Relaxed structures: AgCd2GaS4

In AgCd2GaS4, one S atom in 16 (site 1 of 3) was replaced by C, Ge or I. All runs used one cell of 32 atoms, in which the atoms and the lattice relaxed.

C substituting for S (site 1 of 3) in AgCd2GaS4 (Pmn21), 1 in 16, spin-polarized, relaxed in r2SCAN:
32
Lattice="0 6.9701 6.5848 0 -6.899 6.5099 8.071 0.0355 6.5474" pbc="T T T"
S 0 -0.921 2.514
Ga 0 1.197 3.346
S 0 -5.664 5.469
S 0 1.112 5.638
S 4.033 0.965 5.782
S 2.104 -2.212 5.867
Ga 4.046 -1.185 6.529
Cd 2.024 2.321 6.544
Cd 2.033 -4.684 6.568
Ag 0 5.86 6.562
Ag 0 -1.21 7.044
S 3.996 -1.215 8.807
S 4.075 5.719 8.845
S 1.852 -4.598 9.108
S 1.883 2.322 9.076
S 6.219 2.336 9.145
C 0 -0.694 9.155
Ag 4.027 -5.783 9.738
Cd 1.758 -2.098 9.672
Cd 6.313 4.836 9.709
Ga 0 1.185 9.752
Ag 4.044 1.152 9.775
Cd 6.074 -2.22 9.87
Cd 1.997 4.715 9.907
S 2.154 -2.172 12.246
S 4.038 1.001 12.329
S 5.917 4.762 12.284
S 5.968 -2.176 12.414
Cd 6.038 -4.648 13.115
Ga 4.025 -1.149 13.077
Cd 6.048 2.356 13.091
S 6.188 2.357 15.623

C substituting for S (site 1 of 3) in AgCd2GaS4 (Pmn21), 1 in 16, spin-polarized, relaxed in PBEsol:
32
Lattice="0 6.9013 6.5269 0 -6.8356 6.4576 7.9767 0.0328 6.4922" pbc="T T T"
S 0 -0.929 2.477
Ga 0 1.187 3.318
S 0 -5.645 5.435
S 0 1.082 5.614
S 3.984 0.976 5.706
S 2.057 -2.192 5.822
Cd 2.002 -4.641 6.521
Ga 4.009 -1.166 6.476
Cd 1.998 2.307 6.5
Ag 0 5.805 6.526
Ag 0 -1.185 6.963
S 3.964 -1.183 8.754
S 4.013 5.685 8.789
S 1.861 -4.549 9.039
C 0 -0.741 9.034
S 1.887 2.282 9.008
S 6.116 2.319 9.073
Cd 1.723 -2.055 9.578
Ag 3.973 -5.736 9.656
Ga 0 1.114 9.652
Ag 4.003 1.133 9.691
Cd 6.007 -2.216 9.795
Cd 1.97 4.652 9.829
S 2.094 -2.151 12.14
S 3.992 1.009 12.198
S 5.883 4.717 12.175
S 5.919 -2.159 12.315
Cd 5.975 -4.608 13.013
Ga 3.967 -1.133 12.968
Cd 5.979 2.339 12.992
S 6.09 2.315 15.5
Cd 6.253 -2.022 16.07

C substituting for S (site 1 of 3) in AgCd2GaS4 (Pmn21), 1 in 16, spin-polarized, relaxed in HSE06:
32
Lattice="0 6.9894 6.591 0 -6.9351 6.534 8.1028 0.0272 6.5625" pbc="T T T"
S 0 -0.936 2.544
Ga 0 1.199 3.344
S 0 -5.688 5.485
S 0 1.145 5.639
S 4.049 0.96 5.811
S 2.125 -2.231 5.879
Ga 4.063 -1.2 6.548
Cd 2.039 -4.703 6.572
Cd 2.036 2.323 6.557
Ag 0 5.894 6.585
Ag 0 -1.195 7.016
S 4.005 -1.24 8.831
S 4.098 5.722 8.859
S 1.853 -4.637 9.116
S 1.885 2.323 9.091
S 6.25 2.326 9.145
C 0 -0.718 9.189
Cd 1.787 -2.147 9.713
Cd 6.315 4.815 9.742
Ag 4.047 -5.821 9.778
Ag 4.055 1.141 9.807
Ga 0 1.187 9.769
Cd 6.09 -2.241 9.892
Cd 2.012 4.721 9.921
S 2.162 -2.2 12.286
S 5.941 4.763 12.315
S 5.978 -2.204 12.441
S 4.054 0.987 12.374
Cd 6.064 -4.676 13.134
Ga 4.04 -1.173 13.11
Cd 6.067 2.351 13.119
S 6.218 2.35 15.654

Ge substituting for S (site 1 of 3) in AgCd2GaS4 (Pmn21), 1 in 16, relaxed in r2SCAN:
32
Lattice="0 7.0321 6.4638 0 -7.0871 6.5243 8.2788 -0.0275 6.4941" pbc="T T T"
S 0 -0.913 2.458
Ga 0 1.228 3.273
S 0 -5.805 5.481
S 0 1.226 5.593
S 4.137 0.896 5.784
S 2.226 -2.341 5.9
Ag 0 5.869 6.198
Ag 0 -1.232 6.288
Cd 2.136 2.296 6.514
Cd 2.085 -4.865 6.565
Ga 4.179 -1.262 6.551
S 4.227 -1.271 8.812
S 4.052 5.789 8.781
S 1.936 2.401 9.042
S 1.957 -4.901 9.102
Ge 0 -1.057 9.12
S 6.322 2.158 9.072
Cd 2.117 -2.388 9.64
Ga 0 1.303 9.61
Cd 6.162 4.671 9.61
Ag 4.022 1.105 9.72
Ag 4.257 -5.955 9.751
Cd 6.302 -2.244 9.824
Cd 1.977 4.816 9.794
S 2.263 -2.376 12.239
S 6.016 4.684 12.209
S 4.142 0.868 12.278
S 6.053 -2.369 12.394
Ga 4.1 -1.289 13.046
Cd 6.143 2.268 13.008
Cd 6.194 -4.893 13.059
S 6.343 2.373 15.536

Ge substituting for S (site 1 of 3) in AgCd2GaS4 (Pmn21), 1 in 16, relaxed in PBEsol:
32
Lattice="0 6.9874 6.4022 0 -7.0431 6.4633 8.1719 -0.0279 6.4327" pbc="T T T"
S 0 -0.919 2.393
Ga 0 1.212 3.24
S 0 -5.789 5.44
S 0 1.204 5.563
S 4.084 0.91 5.71
S 2.174 -2.326 5.848
Ag 0 5.848 6.129
Ag 0 -1.209 6.213
Cd 2.052 -4.825 6.505
Ga 4.13 -1.242 6.489
Cd 2.109 2.291 6.467
S 4.174 -1.238 8.75
S 3.998 5.777 8.719
S 1.964 -4.876 9.02
Ge 0 -1.081 8.974
S 6.208 2.139 8.989
S 1.947 2.377 8.973
Ga 0 1.272 9.506
Cd 6.072 4.626 9.521
Cd 2.1 -2.389 9.552
Ag 3.98 1.085 9.638
Ag 4.191 -5.93 9.669
Cd 6.229 -2.239 9.732
Cd 1.943 4.776 9.701
S 2.199 -2.359 12.123
S 4.088 0.882 12.142
S 5.973 4.656 12.093
S 5.998 -2.354 12.281
Cd 6.119 -4.853 12.938
Ga 4.042 -1.27 12.922
Cd 6.063 2.263 12.9
S 6.225 2.349 15.406

Ge substituting for S (site 1 of 3) in AgCd2GaS4 (Pmn21), 1 in 16, relaxed in HSE06:
32
Lattice="0 7.046 6.5265 0 -7.1036 6.5903 8.2943 -0.0288 6.5584" pbc="T T T"
S 0 -0.919 2.51
Ga 0 1.246 3.285
S 0 -5.81 5.544
S 0 1.267 5.605
S 2.232 -2.351 5.917
S 4.144 0.897 5.852
Ag 0 -1.21 6.182
Ag 0 5.897 6.315
Cd 2.091 -4.859 6.62
Ga 4.169 -1.273 6.609
Cd 2.134 2.293 6.58
S 4.081 5.79 8.847
S 4.213 -1.284 8.879
S 6.337 2.168 9.128
S 1.939 2.395 9.116
S 1.958 -4.906 9.16
Ge 0 -1.06 9.425
Ga 0 1.335 9.73
Cd 2.146 -2.42 9.782
Ag 4.044 1.087 9.84
Cd 6.148 4.655 9.751
Ag 4.25 -5.988 9.872
Cd 6.289 -2.259 9.893
Cd 2.006 4.816 9.861
S 2.275 -2.389 12.385
S 4.15 0.869 12.411
S 6.02 4.685 12.353
S 6.062 -2.38 12.475
Cd 6.16 2.264 13.139
Cd 6.203 -4.888 13.178
Ga 4.125 -1.302 13.167
S 6.355 2.366 15.674

I substituting for S (site 1 of 3) in AgCd2GaS4 (Pmn21), 1 in 16, relaxed in r2SCAN:
32
Lattice="0 7.0701 6.7338 0 -7.0412 6.7035 8.2341 0.0144 6.7186" pbc="T T T"
S 0 -0.909 2.576
Ga 0 1.251 3.376
S 0 -5.736 5.701
S 0 1.312 5.677
S 2.251 -2.312 5.926
S 4.097 0.95 5.978
Ag 0 -1.177 6.262
Cd 2.114 -4.748 6.733
Ga 4.106 -1.222 6.73
Ag 0 5.971 6.724
Cd 2.08 2.307 6.774
S 4.102 -1.187 9.033
S 4.132 5.869 9.048
S 1.937 -4.833 9.29
I 0 -0.994 9.27
S 6.298 2.223 9.305
S 1.948 2.402 9.346
Ag 4.161 -5.914 10.132
Cd 6.188 -2.185 10.076
Ag 4.073 1.141 10.147
Cd 2.046 4.871 10.091
Cd 2.375 -2.552 10.236
Ga 0 1.611 10.19
Cd 5.859 4.503 10.251
S 5.983 -2.298 12.644
S 2.205 -2.262 12.732
S 4.137 0.965 12.697
S 6.03 4.794 12.747
Ga 4.128 -1.208 13.449
Cd 6.12 -4.734 13.452
Cd 6.154 2.321 13.492
S 6.286 2.416 16.065

I substituting for S (site 1 of 3) in AgCd2GaS4 (Pmn21), 1 in 16, relaxed in PBEsol:
32
Lattice="0 7.0178 6.6717 0 -6.9914 6.6439 8.1197 0.0132 6.6578" pbc="T T T"
S 0 -0.921 2.516
Ga 0 1.231 3.343
S 0 1.273 5.645
S 0 -5.731 5.673
S 2.186 -2.295 5.871
S 4.043 0.958 5.898
Ag 0 -1.154 6.249
Cd 2.08 -4.705 6.674
Ga 4.049 -1.208 6.668
Cd 2.052 2.295 6.713
Ag 0 5.928 6.655
S 4.043 -1.152 8.972
S 4.077 5.852 8.986
S 1.941 -4.802 9.207
I 0 -0.993 9.171
S 6.178 2.203 9.221
S 1.959 2.376 9.26
Ag 4.1 -5.877 10.043
Cd 6.102 -2.183 9.983
Cd 2.017 4.822 9.997
Cd 2.333 -2.531 10.141
Ag 4.02 1.127 10.057
Ga 0 1.591 10.097
Cd 5.787 4.473 10.155
S 5.934 -2.282 12.528
S 2.143 -2.249 12.616
S 4.076 0.971 12.556
S 5.977 4.756 12.63
Cd 6.04 -4.692 13.331
Ga 4.071 -1.195 13.325
Cd 6.067 2.309 13.37
S 6.161 2.389 15.918
